InGa2Al3As5P (Cm)

This crystal was modelled from InGa2Al3As6 (Cm; itself made from GaAs by substitution) by replacing 16.7% of the As by P in an ordered pattern.

The geometry is from PBEsol (420 eV cutoff) under symmetry constraints. Values from the machine-learned potential PET-OMat-S and r2SCAN follow a separate relaxation.

Computing times, on virtual CPUs of a shared Intel Xeon (Granite Rapids) server
Method | k-points | One run
PBEsol | 6×6×3 | 3.1 min on 1 CPU
r2SCAN | 6×6×3 | 2.2 min on 1 CPU
PET-OMat-S | n/a | under 1 s on 1 CPU
One run is the wall time to compute the 12-atom cell from scratch, at fixed geometry with those k-points, plus any analysis of its bands, orbitals and charges, which differs between methods.

The formation energy's elemental references include orthorhombic P.

data_InGa2Al3As5P
_symmetry_space_group_name_H-M 'Cm'
_symmetry_Int_Tables_number 8
_cell_length_a 14.979
_cell_length_b 4.023
_cell_length_c 9.583
_cell_angle_alpha 90
_cell_angle_beta 105.81
_cell_angle_gamma 90
loop_
_atom_site_label
_atom_site_fract_x
_atom_site_fract_y
_atom_site_fract_z
Al1 0.7797 0 0.5525
Al2 0.053 0 0.6017
Al3 0.1065 0 0.2308
Ga1 0.3945 0 0.2833
Ga2 0.446 0 0.8869
P1 0.9845 0 0.3487
As1 0.2653 0 0.3998
As2 0.6493 0 0.6639
As3 0.9323 0 0.7342
As4 0.3297 0 0.0212
As5 0.591 0 0.0797
In1 0.7202 0 0.9455

Property | Method and value
Band gap (eV) | PBEsol gives 0.78, r2SCAN gives 1.22
Formation energy (eV/atom) | PBEsol gives −0.353, PET-OMat-S gives −0.390, r2SCAN gives −0.523
Volume per atom (Å³) | PBEsol gives 23.15, PET-OMat-S gives 24.06, r2SCAN gives 23.27
Bulk modulus (GPa) | PBEsol gives 70, PET-OMat-S gives 63

In PBEsol the gap is direct; the valence edge is mainly As p.

At 0 K, PBEsol finds no imaginary vibration at the zone centre.